Ni3CuO (Pm-3m)

The starting structure is a calculated one from the Alexandria database (agm002557487).

How was it computed?
The geometry is from PBEsol (VASP, 520 eV cutoff) under symmetry constraints. Values from the machine-learned potential PET-OMat-S and r2SCAN (VASP) follow a separate relaxation.

Computing times, on virtual CPUs of a shared Intel Xeon server
Method | k-points | One run
PBEsol (VASP) | 9×9×9 | not given
r2SCAN (VASP) | 9×9×9 | not given
RPA@PBEsol (VASP) | n/a | not given
PET-OMat-S | n/a | under 1 s on 1 CPU
PBEsol+DMFT (w2dynamics) | 18×18×18 | 8.2 min on 8 CPUs
One run is the wall time to compute the 5-atom cell from scratch, at fixed geometry with those k-points, plus any analysis of its bands, orbitals and charges, which differs between methods. The RPA's time for a cell covers about twenty starts of its program, on the primitive cell and several k-meshes, which count as one run. DMFT's k-points and times are for primitive cells, which can have fewer atoms, and one run covers its bands and all the iterations of its loop.

The properties listed below are for a state with no moment on Ni. The density of states is a broadened average over interpolated bands, and can be 20% or more from the value at the Fermi level itself.

Where are the atoms?
The crystal is cubic (Pm-3m). Its primitive cell in JSON:
{"lattice_angstrom": [[3.7225, 0.0, 0.0], [0.0, 3.7225, 0.0], [0.0, 0.0, 3.7225]], "species": ["O", "Ni", "Ni", "Ni", "Cu"], "fractional": [[0.5, 0.5, 0.5], [0.0, 0.5, 0.5], [0.5, 0.0, 0.5], [0.5, 0.5, 0.0], [0.0, 0.0, 0.0]]}

What is known of its stability?
At 0 K, BEEF-vdW in the program VASP finds no imaginary vibration at the zone centre. The RPA's numerical error is about 5 meV per atom in a crystal with a clear gap and 15 in one without (40 in a magnetic metal), or at times three times that, so it doesn't resolve smaller differences. Its formation energies count from magnetic elements whose own energies can be 0.1 to 0.2 eV per atom off. In RPA@PBEsol (VASP), at the PBEsol geometry and so with some strain energy, this crystal's formation energy from the elements is −0.130 eV/atom.

What does the calculation predict?
Formation energy (eV/atom): PBEsol gives −0.153, r2SCAN gives −0.176
Volume per atom (Å³): PBEsol gives 10.32, PET-OMat-S gives 11.60, r2SCAN gives 10.47
Bulk modulus (GPa): PBEsol gives 201, PET-OMat-S gives 81, r2SCAN gives 196
Density of states at E_F (states/eV per atom): PBEsol gives 0.88, r2SCAN gives 0.84
Shear modulus (GPa): PBEsol gives 54, PET-OMat-S gives 38, r2SCAN gives 47
Debye temperature from elasticity (K): PBEsol gives 396, PET-OMat-S gives 333, r2SCAN gives 370

It has no band gap in PBEsol, and the states at the Fermi level are mainly Ni d. The hybrid HSE06 in the program VASP has no result, as it failed a test of convergence. Dynamical mean-field theory (PBEsol+DMFT in w2dynamics; U = 8.9 eV and J = 0.93 eV on Ni d; a static U of 8 eV on O p) describes the paramagnet at 600 K. Such results depend on U and J, and some true Mott insulators stay metals. The paramagnet is a Fermi liquid. It has a mass enhancement of 1.9 and no large unscreened d moment.